Relaxed structures: KLaHf2O6

The crystal structure of KLaHf2O6 was changed from Amm2 to Cm or Fm-3m. The composition was held, and the atoms and the lattice relaxed within each structure's symmetry.

KLaHf2O6 (Amm2), started as Amm2, unstable to distortion according to a learned potential, relaxed in r2SCAN (VASP):
{"group": "Amm2", "cell": {"a": 8.237, "b": 5.768, "c": 5.781}, "sites": [["Hf", "4c", 0.2534, 0, 0.5035], ["K", "2b", 0.5, 0, 0.004], ["La", "2a", 0, 0, 0.9815], ["O", "2a", 0, 0, 0.521], ["O", "2b", 0.5, 0, 0.5072], ["O", "8f", 0.2203, 0.248, 0.7593]]}

KLaHf2O6 (Fm-3m), unstable to distortion according to a learned potential, relaxed in r2SCAN (VASP):
{"group": "Fm-3m", "cell": {"a": 8.192}, "sites": [["Hf", "8c", 0.25, 0.25, 0.25], ["K", "4b", 0, 0, 0.5], ["La", "4a", 0, 0, 0], ["O", "24d", 0, 0.25, 0.25]]}
